Relaxed structures: BaO2

In BaO2, one Ba atom in 16 was replaced by Zr, Ce or Hf. All runs used one cell of 48 atoms, in which the atoms and the lattice relaxed.

BaO2 (I4/mmm), relaxed in vdW-DF3-opt2 (Quantum ESPRESSO):
{"group": "I4/mmm", "cell": {"a": 3.811, "c": 6.874}, "sites": [["Ba", "2a", 0, 0, 0], ["O", "4e", 0, 0, 0.3906]]}

Zr substituting for Ba in BaO2 (I4/mmm), 1 in 16, relaxed in r2SCAN (our DFT code) (doubtful: the cells may differ in a second way, such as a distortion that only some of them made, so their differences needn't come from the stated change):
48
Lattice="-0.0228 7.5975 -6.8109 -7.6397 -0.0193 -6.8575 0.0193 7.6397 6.8575" pbc="T T T"
O -7.62 7.615 -9.8
O -3.823 7.591 -9.534
O -7.645 11.413 -9.534
O -5.72 5.693 -7.613
O -5.728 9.508 -7.616
Ba -7.623 3.746 -6.86
Ba -3.879 7.632 -6.837
Ba -7.604 11.357 -6.837
O -6.238 1.378 -6.228
O -1.586 6.029 -6.175
O -5.66 5.626 -6.139
O -5.73 9.506 -6.134
O -2.158 9.622 -6.031
O -5.614 13.077 -6.031
O -0.106 7.509 -4.426
O -7.607 3.766 -4.202
O -3.801 3.815 -4.221
O -3.851 7.577 -4.145
O -3.832 11.404 -4.148
Ba -5.686 1.93 -3.49
Ba -5.925 5.886 -3.469
Ba -1.955 5.661 -3.412
Ba -5.759 9.476 -3.377
Ba -1.929 9.494 -3.399
Ba -5.742 13.307 -3.399
O -3.835 3.781 -2.743
O -0.042 3.766 -2.665
O -3.849 7.574 -2.665
O -3.844 11.392 -2.667
O -7.264 7.972 -1.8
O -1.949 5.667 -0.814
O -1.903 9.535 -0.756
O -1.665 13.571 -0.793
O -1.546 1.468 -0.453
O -6.147 6.07 -0.453
O -5.438 9.798 -0.353
Ba -3.815 3.801 -0.097
Ba -3.85 7.632 -0.003
Ba -0.038 7.578 0.029
Ba -3.636 11.6 -0.022
Zr -0.056 15.18 0.02
O -1.97 5.646 0.656
O -1.971 9.596 0.719
O -0.148 7.467 2.456
O -3.83 7.649 2.656
O -0.019 11.404 2.713
Ba -1.892 5.723 3.266
Ba -1.71 9.33 3.388

Zr substituting for Ba in BaO2 (I4/mmm), 1 in 16, relaxed in PBEsol (our DFT code) (doubtful: the cells may differ in a second way, such as a distortion that only some of them made, so their differences needn't come from the stated change):
48
Lattice="-0.0113 7.5395 -6.6938 -7.5979 -0.0471 -6.758 0.0471 7.5979 6.758" pbc="T T T"
O -7.562 7.535 -9.68
O -3.78 7.537 -9.374
O -7.56 11.317 -9.374
O -5.692 5.647 -7.495
O -5.674 9.423 -7.486
Ba -7.573 3.715 -6.757
Zr -0.012 7.534 -6.651
Ba -3.821 7.552 -6.731
Ba -7.545 11.276 -6.731
O -6.148 1.398 -6.13
O -1.514 6.032 -6.147
O -5.63 5.586 -6.031
O -5.692 9.405 -6.016
O -2.135 9.554 -5.931
O -5.543 12.962 -5.931
O -0.076 7.47 -4.39
O -7.546 3.702 -4.146
O -3.772 3.774 -4.145
O -3.796 7.51 -4.084
O -3.794 11.303 -4.08
Ba -5.628 1.918 -3.397
Ba -1.939 5.607 -3.353
Ba -5.885 5.847 -3.413
Ba -5.695 9.402 -3.314
Ba -1.902 9.436 -3.324
Ba -5.661 13.195 -3.324
O -3.793 3.753 -2.679
O -0.037 3.741 -2.616
O -3.805 7.509 -2.616
O -3.817 11.28 -2.611
O -7.208 7.889 -1.766
O -1.919 5.627 -0.804
O -1.826 13.271 -0.777
O -1.852 9.452 -0.737
O -1.5 1.466 -0.45
O -6.081 6.046 -0.45
O -5.373 9.724 -0.422
Ba -3.782 3.764 -0.084
Ba -0.014 7.532 0.039
Ba -3.785 7.571 0.001
Ba -3.614 11.483 0.026
O -1.941 5.606 0.656
O -1.914 9.514 0.727
O -0.151 7.395 2.444
O -3.797 7.598 2.612
O 0.011 11.349 2.674
Ba -1.872 5.674 3.231
Ba -1.652 9.259 3.345

Zr substituting for Ba in BaO2 (I4/mmm), 1 in 16, relaxed in vdW-DF3-opt2 (Quantum ESPRESSO) (doubtful: the cells may differ in a second way, such as a distortion that only some of them made, so their differences needn't come from the stated change):
48
Lattice="-0.0232 7.6042 -6.8164 -7.6468 -0.0194 -6.8635 0.0194 7.6468 6.8635" pbc="T T T"
O -7.624 7.626 -9.812
O -3.824 7.6 -9.527
O -7.65 11.426 -9.527
O -5.739 5.711 -7.627
O -5.73 9.52 -7.632
Ba -7.63 3.759 -6.865
Ba -3.876 7.634 -6.842
Ba -7.616 11.374 -6.842
O -6.231 1.392 -6.232
O -1.563 6.06 -6.183
O -5.666 5.625 -6.129
O -5.74 9.51 -6.125
O -2.161 9.64 -6.037
O -5.61 13.089 -6.037
O -0.103 7.519 -4.46
O -7.613 3.763 -4.213
O -3.806 3.816 -4.233
O -3.846 7.582 -4.16
O -3.833 11.417 -4.166
Ba -5.69 1.933 -3.486
Ba -5.92 5.882 -3.46
Ba -1.955 5.668 -3.416
Ba -5.779 9.471 -3.377
Ba -1.937 9.509 -3.401
Ba -5.741 13.313 -3.401
O -3.836 3.787 -2.732
O -0.046 3.773 -2.657
O -3.849 7.576 -2.657
O -3.857 11.393 -2.662
O -7.298 7.952 -1.802
O -1.945 5.678 -0.82
O -1.893 9.531 -0.764
O -1.756 13.494 -0.799
O -1.527 1.466 -0.473
O -6.157 6.095 -0.473
O -5.447 9.803 -0.421
Ba -3.816 3.806 -0.093
Ba -3.844 7.639 -0.001
Ba -0.031 7.592 0.029
Ba -3.647 11.603 -0.016
Zr -0.044 15.206 0.049
O -1.96 5.663 0.675
O -1.978 9.603 0.734
O -0.131 7.492 2.475
O -3.841 7.656 2.65
O -0.021 11.423 2.703
Ba -1.885 5.737 3.289
Ba -1.721 9.349 3.403

Zr substituting for Ba in BaO2 (I4/mmm), 1 in 16, relaxed in HSE06 (our DFT code) (doubtful: the cells may differ in a second way, such as a distortion that only some of them made, so their differences needn't come from the stated change):
48
Lattice="-0.0249 7.5952 -6.7892 -7.6688 -0.0487 -6.8707 0.0487 7.6688 6.8707" pbc="T T T"
Ba -5.804 5.66 -10.262
O -7.555 7.68 -9.983
O -3.828 7.574 -9.538
O -7.661 11.408 -9.538
O -5.75 5.685 -7.602
O -5.741 9.495 -7.599
Ba -7.645 3.701 -6.856
Ba -3.893 7.625 -6.834
Ba -7.61 11.342 -6.834
O -1.638 5.977 -6.231
O -6.313 1.303 -6.137
O -5.663 5.624 -6.148
O -5.745 9.49 -6.139
O -2.194 9.627 -6.021
O -5.608 13.042 -6.021
O -0.26 7.355 -4.476
O -7.619 3.752 -4.205
O -3.777 3.839 -4.194
O -3.879 7.579 -4.117
O -3.829 11.407 -4.107
Ba -5.628 1.988 -3.496
Ba -5.965 5.92 -3.454
Ba -1.973 5.642 -3.396
Ba -5.724 9.511 -3.392
Ba -1.907 9.48 -3.391
O -3.82 3.796 -2.737
O -0.021 3.766 -2.659
O -3.849 7.594 -2.659
O -3.848 11.387 -2.648
O -7.181 8.054 -1.77
O -1.93 5.685 -0.805
O -1.564 13.672 -0.819
O -1.882 9.535 -0.731
O -1.559 1.466 -0.419
O -6.149 6.057 -0.419
Ba -3.809 3.806 -0.112
O -5.423 9.813 -0.093
Ba -3.866 7.639 0.015
Ba -3.636 11.599 -0.003
Zr -0.047 15.188 0.031
Ba -0.035 7.581 0.076
O -1.972 5.643 0.643
O -1.942 9.621 0.723
O -0.168 7.448 2.494
O -3.815 7.665 2.666
O 0.012 11.405 2.753
Ba -1.914 5.701 3.243
Ba -1.646 9.319 3.417

Hf substituting for Ba in BaO2 (I4/mmm), 1 in 16, spin-polarized, relaxed in r2SCAN (our DFT code) (doubtful: the cells may differ in a second way, such as a distortion that only some of them made, so their differences needn't come from the stated change):
48
Lattice="0.024 7.5652 -6.9139 -7.5652 -0.024 -6.9139 0.0012 7.5881 6.9391" pbc="T T T"
Ba -5.662 9.411 -10.371
Ba -5.686 5.691 -10.302
O -7.529 3.724 -9.605
O -3.72 7.533 -9.605
O -5.622 5.627 -7.663
O -5.64 9.48 -7.653
Ba -7.547 7.552 -6.93
Ba -3.685 7.57 -6.893
Ba -7.532 11.364 -6.857
O -1.202 8.796 -6.424
O -5.529 1.959 -6.197
O -1.955 5.534 -6.197
O -5.636 5.641 -6.188
O -5.561 9.528 -6.176
O -6.289 13.883 -5.856
O -7.522 7.526 -4.418
O -3.769 3.773 -4.203
O -3.74 7.599 -4.218
O -3.782 11.376 -4.225
O -0.031 7.625 -4.053
O -7.526 11.317 -4.148
Ba -5.681 5.685 -3.539
Ba -1.841 5.691 -3.457
Ba -5.696 9.402 -3.497
Ba -1.859 9.453 -3.438
O -3.765 3.77 -2.722
O -3.754 7.582 -2.734
O 0.012 11.348 -2.734
O -3.767 11.361 -2.738
O -0.015 7.609 -2.578
O -5.899 5.904 -0.978
O -1.91 5.668 -0.739
O -1.921 9.515 -0.732
O -5.998 9.036 -0.569
O -1.442 13.591 -0.569
O -2.03 2.035 -0.482
Hf -7.35 7.355 -0.376
Ba -3.905 3.91 -0.106
Ba 0 3.714 0.021
Ba -3.766 11.36 -0.015
Ba -3.794 7.561 0.057
O -1.958 5.589 0.738
O -1.897 9.491 0.75
O -0.029 3.768 2.696
O -3.747 7.555 2.766
Ba -1.832 5.725 3.417
Ba -1.847 9.441 3.488
O -0.122 7.716 4.654

Hf substituting for Ba in BaO2 (I4/mmm), 1 in 16, spin-polarized, relaxed in PBEsol (our DFT code) (doubtful: the cells may differ in a second way, such as a distortion that only some of them made, so their differences needn't come from the stated change):
48
Lattice="0.0204 7.5046 -6.8091 -7.5046 -0.0204 -6.8091 0.0019 7.5231 6.8294" pbc="T T T"
Ba -5.616 9.333 -10.216
Ba -5.622 5.627 -10.126
O -7.47 3.691 -9.458
O -3.686 7.475 -9.458
O -5.576 5.58 -7.552
O -5.61 9.398 -7.549
Ba -7.488 7.493 -6.807
Ba -3.658 7.51 -6.79
Ba -7.468 11.28 -6.762
O -1.214 8.744 -6.317
O -5.471 1.962 -6.104
O -1.958 5.476 -6.104
O -5.592 5.597 -6.088
O -5.511 9.458 -6.085
O -6.275 13.804 -5.698
O -7.451 7.456 -4.338
O -3.737 3.742 -4.152
O -3.706 7.539 -4.161
O -3.744 11.274 -4.171
O -7.461 11.223 -4.099
O -0.071 7.601 -4.013
Ba -5.634 5.639 -3.488
Ba -5.658 9.315 -3.465
Ba -1.824 5.641 -3.407
Ba -1.864 9.394 -3.369
O -3.731 3.736 -2.684
O -3.72 7.518 -2.69
O -3.742 11.272 -2.697
O 0.012 11.25 -2.69
O 0.015 7.515 -2.563
O -5.847 5.852 -0.955
O -1.888 5.635 -0.739
O -1.9 9.43 -0.732
O -5.95 8.967 -0.566
O -1.437 13.48 -0.566
O -2.027 2.032 -0.479
Hf -7.287 7.292 -0.348
Ba -3.867 3.871 -0.121
Ba -0.001 3.683 0.019
Ba -3.771 7.494 0.047
Ba -3.736 11.265 -0.021
O -1.949 5.536 0.724
O -1.877 9.407 0.736
O -0.03 3.731 2.648
O -3.714 7.487 2.71
Ba -1.806 5.683 3.345
Ba -1.83 9.36 3.411
O -0.132 7.661 4.573

Hf substituting for Ba in BaO2 (I4/mmm), 1 in 16, spin-polarized, relaxed in HSE06 (our DFT code) (doubtful):
48
Lattice="0.0354 7.5512 -6.9398 -7.5512 -0.0354 -6.9398 0.0065 7.58 6.9718" pbc="T T T"
Ba -5.643 9.391 -10.407
Ba -5.671 5.676 -10.342
O -7.509 3.708 -9.652
O -3.703 7.514 -9.652
O -5.6 5.605 -7.677
O -5.633 9.46 -7.659
Ba -7.521 7.526 -6.965
Ba -3.66 7.558 -6.912
Ba -7.507 11.338 -6.856
O -1.189 8.78 -6.497
O -5.513 1.955 -6.24
O -1.95 5.518 -6.24
O -5.621 5.626 -6.222
O -5.519 9.53 -6.206
O -6.254 13.846 -5.894
O -7.502 7.507 -4.45
O -3.762 3.767 -4.197
O -3.716 7.591 -4.226
O -3.759 11.35 -4.202
O -7.509 11.291 -4.141
O -0.025 7.616 -4.017
Ba -5.669 5.674 -3.547
Ba -1.835 5.683 -3.467
Ba -5.667 9.391 -3.515
Ba -1.845 9.436 -3.403
O -3.746 7.565 -2.764
O 0.026 11.337 -2.764
O -3.752 3.757 -2.739
O -3.752 11.344 -2.736
O -0.002 7.593 -2.564
O -5.873 5.878 -0.971
O -1.904 5.673 -0.719
O -1.914 9.505 -0.71
O -2.019 2.024 -0.5
O -5.971 9.011 -0.547
O -1.42 13.562 -0.547
Hf -7.323 7.328 -0.408
Ba -3.888 3.893 -0.137
Ba -0.002 3.7 0.028
Ba -3.752 11.343 -0.002
Ba -3.782 7.547 0.083
O -1.974 5.559 0.734
O -1.88 9.471 0.749
O -0.036 3.756 2.714
O -3.735 7.549 2.799
Ba -1.835 5.707 3.424
Ba -1.831 9.423 3.513
O -0.095 7.686 4.648
